CsNa2LaBr6 (R3)

This crystal was derived from CsNa2LaI6 (R3) by replacing I by Br.

Method
The geometry is from r2SCAN (our DFT code, 500 eV cutoff) under symmetry constraints. Single-point runs followed with the hybrid HSE06 (our DFT code). Values from PBEsol (our DFT code) follow a separate relaxation.

Computing times, on virtual CPUs of a shared AMD EPYC server
Method | k-points | One run
r2SCAN (our DFT code) | 4×4×4 | 46 s on 1 CPU
PBEsol (our DFT code) | 4×4×4 | 31 s on 1 CPU
TPSS (Quantum ESPRESSO) | 4×4×4 | not given
DD-RSH-CAM (VASP) | 2×2×2 | not given
HSE06 (our DFT code) | 2×2×2 | 38 s on 1 CPU
HSE06+BSE (VASP) | 3×3×3 | not given
One run is the wall time to compute the 10-atom cell from scratch, at fixed geometry with those k-points, plus any analysis of its bands, orbitals and charges, which differs between methods. One run of DD-RSH-CAM (VASP) leaves out the run for its permittivity. The time of a method with +BSE in its name includes its semilocal bands and screening, but not the run whose gap it borrows.

The formation energy's elemental references include the Br2 molecule.

Structure
{"space_group": "R3 (No. 146, hexagonal axes)", "abc_angstrom": [7.727, 7.727, 21.004], "angles": [90, 90, 120], "sites": [["Na", "3a", 0, 0, 0.204], ["Na", "3a", 0, 0, 0.7205], ["Br", "9b", 0.3314, 0.005, 0.1257], ["Br", "9b", 0.2267, 0.3446, 0.2869], ["Cs", "3a", 0, 0, 0.9903], ["La", "3a", 0, 0, 0.5259]]}

Properties
Property | r2SCAN | HSE06 | PBEsol
Band gap (eV) | 4.27 | 5.58 | 3.87
Formation energy (eV/atom) | −2.141 | n/a | −1.902
Volume per atom (Å³) | 36.20 | n/a | 35.32
Mean static permittivity | 6.4 | n/a | 6.8
Bulk modulus (GPa) | n/a | n/a | 13
Long-wavelength refractive index | 1.68 | n/a | 1.75

In r2SCAN the valence edge is mainly Br p; the conduction edge is mainly La f. The hybrid DD-RSH-CAM in the program VASP disagrees on the band gap, giving 7.34 eV. SCAN+rVV10 in the program VASP has no result, as its relaxation didn't settle in 14 steps.

Stability
At 0 K, r2SCAN finds no imaginary vibration at the zone centre.